Crystal record: RbAg2TlSe2 (P-3m1)

This crystal was derived from NaAg2TlSe2 (P-3m1) by replacing Na by Rb.

We optimised the atoms and lattice with plane-wave PBEsol in VASP, keeping the symmetry. For comparison we relaxed it with the hybrid HSE06 (VASP), the machine-learned potential PET-OMat-S and r2SCAN (VASP).

Computing times, on virtual CPUs of a shared Intel Xeon server
Method | k-points | One run
PBEsol (VASP) | 7×7×3 | 72 s on 1 CPU
r2SCAN (VASP) | 7×7×3 | 2.8 min on 1 CPU
TPSSh (VASP) | 4×4×2 | 86 s on 16 CPUs
HSE06 (VASP) | 4×4×2 | 3.2 min on 12 CPUs
PET-OMat-S | n/a | under 1 s on 1 CPU
One run is the wall time to compute the 6-atom cell from scratch, at fixed geometry with those k-points, plus any analysis of its bands, orbitals and charges, which differs between methods. Semilocal runs correct the energies, forces and stresses of TPSSh (VASP) and HSE06 (VASP) for a coarse k-mesh, and a single run's time leaves them out.

Spin-orbit coupling is left out of the properties listed below, though the crystal holds Tl. The HSE06 k-mesh is coarse, which can put its gap about 0.1 eV off.

The crystal is trigonal (P-3m1). Its primitive cell in extended XYZ format, in Å:
6
Lattice="4.4731 0 0 -2.2365 3.8738 0 0 0 9.2472" pbc="T T T"
Rb 0 0 0
Se 0 2.583 6.871
Se 2.237 1.291 2.376
Ag 0 2.583 2.682
Ag 2.237 1.291 6.565
Tl 0 0 4.624

Property | PBEsol | HSE06 | PET-OMat-S | r2SCAN
Band gap (eV) | 0.00 | 0.90 | n/a | 0.42
Formation energy (eV/atom) | −0.440 | −0.562 | −0.476 | −0.571
Volume per atom (Å³) | 26.71 | 28.50 | 29.05 | 27.90
Bulk modulus (GPa) | 36 | n/a | 28 | 35
Harmonic-mean electron mass (m_e) | n/a | 0.113 | n/a | 0.077
Harmonic-mean hole mass (m_e) | n/a | 0.57 | n/a | 0.53
Shear modulus (GPa) | 17 | n/a | 13 | 16
Debye temperature from elasticity (K) | 173 | n/a | 157 | 172
Highest TO phonon at Γ (cm⁻¹) | 156 | n/a | 140 | 148

It has no band gap in PBEsol. GAM in the program VASP disagrees on the volume per atom, giving 31.74 Å³.

At 0 K, PBEsol finds no imaginary vibration at the zone centre.